Relaxed structures: C20H17ClN2O4

Hydrostatic pressure was applied to C20H17ClN2O4. The atoms and the lattice relaxed at each pressure.

C20H17ClN2O4 (P1), relaxed in rVV10:
44
Lattice="5.467 0.0738 -0.0379 0.7542 8.9371 0.0312 1.3988 3.0783 8.7127" pbc="T T T"
H 3.197 2.125 0.24
H 2.263 5.996 0.355
N 4.655 9.132 0.549
C 4.179 7.866 0.706
C 3.315 1.422 1.076
H 2.306 1.173 1.429
C 2.277 6.417 1.358
C 3.212 7.413 1.7
H 6.097 5.28 2.002
C 4.126 2.065 2.178
H 2.801 3.767 2.241
C 1.358 5.971 2.309
H 6.364 9.438 2.403
C 5.266 1.472 2.73
C 3.689 3.304 2.669
C 3.254 7.912 3.02
H 4.021 8.626 3.319
C 1.38 6.49 3.608
C 4.381 3.941 3.7
C 5.967 2.116 3.757
C 2.34 7.444 3.964
H 4.025 4.898 4.083
H 1.387 1.574 4.217
C 5.527 3.348 4.248
H 6.132 6.223 4.316
H 2.378 7.811 4.988
H 6.069 3.843 5.052
H 3.567 2.172 5.769
O 5.071 8.367 6.029
O 5.142 5.963 6.304
C 2.779 2.442 6.471
H 3.384 4.52 6.541
H 2.732 9.359 6.621
C 2.68 3.779 6.917
C 2.651 10.394 6.941
Cl 4.832 7.246 6.953
O 3.429 7.242 7.413
C 1.709 4.18 7.839
C 7.151 10.865 7.828
O 5.726 7.403 8.148
H 1.636 5.214 8.171
C 6.312 3.255 8.26
H 6.044 9.111 8.452
N 6.207 10.136 8.539

C20H17ClN2O4 (P1), at 1.5 GPa, relaxed in rVV10:
44
Lattice="5.2397 0.1225 -0.0943 0.8066 8.8562 0.0871 1.2789 3.1222 8.5065" pbc="T T T"
H 2.974 2.129 0.15
H 2.223 5.895 0.382
N 4.54 9.079 0.546
C 4.076 7.811 0.706
C 3.115 1.441 0.993
H 2.113 1.173 1.35
C 2.211 6.343 1.372
C 3.124 7.358 1.707
H 5.795 5.267 1.953
C 3.913 2.116 2.076
H 2.543 3.773 2.137
C 1.275 5.919 2.31
H 6.232 9.441 2.356
C 5.068 1.552 2.619
C 3.448 3.345 2.56
C 3.146 7.884 3.016
H 3.902 8.612 3.309
C 5.768 2.225 3.625
C 4.136 4.01 3.574
C 1.264 6.474 3.592
H 3.758 4.961 3.95
C 2.215 7.434 3.951
H 1.436 1.666 4.126
C 5.303 3.449 4.111
H 5.771 6.278 4.231
H 5.844 3.967 4.901
H 2.22 7.829 4.964
H 3.491 2.193 5.553
O 4.898 8.376 5.901
O 4.942 5.976 6.162
C 2.705 2.467 6.254
H 3.319 4.538 6.332
H 2.689 9.312 6.447
C 2.611 3.801 6.704
Cl 4.653 7.255 6.821
C 2.622 10.344 6.773
O 3.254 7.258 7.291
C 1.647 4.204 7.629
C 6.9 10.864 7.604
C 6.015 3.333 7.987
H 1.587 5.234 7.973
O 5.554 7.396 8.01
H 5.836 9.103 8.261
N 5.97 10.131 8.323

C20H17ClN2O4 (P1), at 4.5 GPa, relaxed in rVV10:
44
Lattice="5.0663 0.2443 -0.0647 0.9976 8.7417 0.1441 1.3495 3.1572 8.1973" pbc="T T T"
H 2.735 2.187 0.187
H 2.247 5.959 0.365
N 4.588 9.062 0.598
C 4.118 7.799 0.727
C 2.95 1.507 1.017
H 1.979 1.199 1.42
C 2.25 6.365 1.369
C 3.19 7.335 1.734
H 5.633 5.437 1.943
C 3.775 2.196 2.053
H 2.464 3.888 2.081
C 1.311 5.933 2.294
H 6.23 9.367 2.39
C 3.37 3.456 2.493
C 4.929 1.618 2.569
C 3.256 7.804 3.06
C 4.122 4.144 3.439
H 4.037 8.498 3.368
C 5.702 2.32 3.489
C 1.342 6.427 3.595
H 3.79 5.12 3.789
H 1.559 1.637 3.911
C 5.301 3.579 3.933
C 2.33 7.335 3.986
H 5.679 6.338 4.256
H 5.906 4.118 4.659
H 2.358 7.668 5.018
H 3.575 2.228 5.201
O 4.985 8.371 5.764
C 2.793 2.502 5.904
H 3.477 4.54 6.076
O 4.925 5.988 6.089
H 2.885 9.276 6.054
C 2.741 3.815 6.407
C 2.862 10.287 6.43
Cl 4.702 7.29 6.718
O 3.308 7.351 7.201
C 1.784 4.214 7.339
C 6.98 10.921 7.298
C 5.939 3.484 7.674
H 1.76 5.226 7.732
O 5.618 7.433 7.886
H 5.939 9.146 7.955
N 6.049 10.176 7.998
